Relaxed structures: PbS

In PbS, every Pb atom was replaced by Cd, Sn or Ba. Each began in the structure of PbS, and the atoms and the lattice relaxed within its symmetry.

BaS (Fm-3m), relaxed in PBEsol (VASP):
{"group": "Fm-3m", "cell": {"a": 6.362}, "sites": [["Ba", "4a", 0, 0, 0], ["S", "4b", 0, 0, 0.5]]}
